Relaxed structures: Ga2Al2SbAs3

In Ga2Al2SbAs3, one Al atom in 12 (next to 4 As) was replaced by Si, Zn or Cd. All runs used one cell of 48 atoms, in which the atoms and the lattice relaxed.

Ga2Al2SbAs3 (C2), relaxed in PBEsol:
{"group": "C2", "cell": {"a": 8.189, "b": 11.577, "c": 4.09, "beta": 90.01}, "sites": [["Al", "2b", 0, 0.0021, 0.5], ["Al", "2b", 0, 0.4881, 0.5], ["As", "2a", 0, 0.1263, 0], ["As", "4c", 0.2479, 0.8751, 0.5], ["Ga", "4c", 0.2418, 0.2543, 0], ["Sb", "2a", 0, 0.6248, 0]]}

Si substituting for Al (next to 4 As) in Ga2Al2SbAs3 (C2), 1 in 12, relaxed in PBEsol:
{"group": "C2", "cell": {"a": 18.315, "b": 11.588, "c": 11.589, "beta": 108.66}, "sites": [["Al", "2a", 0, 0.4053, 0], ["Al", "2b", 0, 0.4187, 0.5], ["Al", "2b", 0, 0.9058, 0.5], ["Al", "4c", 0.1657, 0.9068, 0.3317], ["Al", "4c", 0.1663, 0.4046, 0.8329], ["Al", "4c", 0.1673, 0.9165, 0.8339], ["Al", "4c", 0.1677, 0.419, 0.3345], ["As", "4c", 0.0805, 0.7929, 0.1611], ["As", "4c", 0.0816, 0.0395, 0.9179], ["As", "4c", 0.0825, 0.2911, 0.6653], ["As", "4c", 0.0835, 0.5424, 0.4161], ["As", "4c", 0.0843, 0.2926, 0.1687], ["As", "4c", 0.0845, 0.792, 0.6674], ["As", "4c", 0.2493, 0.2904, 0.0011], ["As", "4c", 0.2497, 0.7916, 0.4994], ["As", "4c", 0.25, 0.5434, 0.249], ["Ga", "4c", 0.0017, 0.6718, 0.2561], ["Ga", "4c", 0.0019, 0.1718, 0.7555], ["Ga", "4c", 0.163, 0.1703, 0.0796], ["Ga", "4c", 0.1637, 0.6712, 0.5765], ["Ga", "4c", 0.1697, 0.6715, 0.0865], ["Ga", "4c", 0.1699, 0.1719, 0.5898], ["Sb", "4c", 0.0832, 0.5412, 0.9161], ["Sb", "4c", 0.0835, 0.0422, 0.4173], ["Sb", "4c", 0.2494, 0.5414, 0.7495], ["Si", "2a", 0, 0.9179, 0]]}

Zn substituting for Al (next to 4 As) in Ga2Al2SbAs3 (C2), 1 in 12, relaxed in PBEsol:
{"group": "C2", "cell": {"a": 18.187, "b": 11.6, "c": 11.566, "beta": 108.1}, "sites": [["Al", "2a", 0, 0.0698, 0], ["Al", "2a", 0, 0.5852, 0], ["Al", "2b", 0, 0.5704, 0.5], ["Al", "4c", 0.1657, 0.0877, 0.3338], ["Al", "4c", 0.1662, 0.585, 0.8327], ["Al", "4c", 0.1663, 0.0676, 0.8329], ["Al", "4c", 0.167, 0.5704, 0.3338], ["As", "4c", 0.0817, 0.9604, 0.6636], ["As", "4c", 0.0825, 0.209, 0.4175], ["As", "4c", 0.0827, 0.4588, 0.1649], ["As", "4c", 0.0833, 0.7093, 0.9171], ["As", "4c", 0.0839, 0.9583, 0.169], ["As", "4c", 0.084, 0.4578, 0.6678], ["As", "4c", 0.2481, 0.9591, 0.4981], ["As", "4c", 0.2489, 0.4582, 0.9973], ["As", "4c", 0.2499, 0.7091, 0.7503], ["Ga", "4c", 0.0047, 0.3367, 0.2583], ["Ga", "4c", 0.0048, 0.8384, 0.756], ["Ga", "4c", 0.1632, 0.3372, 0.5739], ["Ga", "4c", 0.1637, 0.837, 0.0781], ["Ga", "4c", 0.169, 0.8387, 0.592], ["Ga", "4c", 0.1697, 0.3367, 0.0892], ["Sb", "4c", 0.0831, 0.2091, 0.9154], ["Sb", "4c", 0.0834, 0.7104, 0.4167], ["Sb", "4c", 0.249, 0.2093, 0.7492], ["Zn", "2b", 0, 0.0863, 0.5]]}

Cd substituting for Al (next to 4 As) in Ga2Al2SbAs3 (C2), 1 in 12, relaxed in PBEsol:
{"group": "C2", "cell": {"a": 18.238, "b": 11.639, "c": 11.6, "beta": 108.13}, "sites": [["Al", "2a", 0, 0.0697, 0], ["Al", "2a", 0, 0.585, 0], ["Al", "2b", 0, 0.5711, 0.5], ["Al", "4c", 0.1653, 0.5847, 0.8323], ["Al", "4c", 0.1657, 0.0878, 0.3318], ["Al", "4c", 0.1671, 0.571, 0.334], ["Al", "4c", 0.1681, 0.0676, 0.8363], ["As", "4c", 0.0833, 0.4601, 0.164], ["As", "4c", 0.0834, 0.9577, 0.1686], ["As", "4c", 0.0836, 0.708, 0.9189], ["As", "4c", 0.0837, 0.4584, 0.6673], ["As", "4c", 0.086, 0.9537, 0.6725], ["As", "4c", 0.0866, 0.2165, 0.4132], ["As", "4c", 0.2469, 0.9608, 0.4981], ["As", "4c", 0.2478, 0.4575, 0.9951], ["As", "4c", 0.2498, 0.2076, 0.2478], ["Cd", "2b", 0, 0.086, 0.5], ["Ga", "4c", 0.0046, 0.3395, 0.2561], ["Ga", "4c", 0.0051, 0.8357, 0.7585], ["Ga", "4c", 0.1639, 0.8367, 0.0789], ["Ga", "4c", 0.1648, 0.3401, 0.5746], ["Ga", "4c", 0.1694, 0.3363, 0.0884], ["Ga", "4c", 0.1705, 0.8362, 0.593], ["Sb", "4c", 0.0827, 0.2088, 0.9148], ["Sb", "4c", 0.0834, 0.7105, 0.4167], ["Sb", "4c", 0.2486, 0.2092, 0.7487]]}
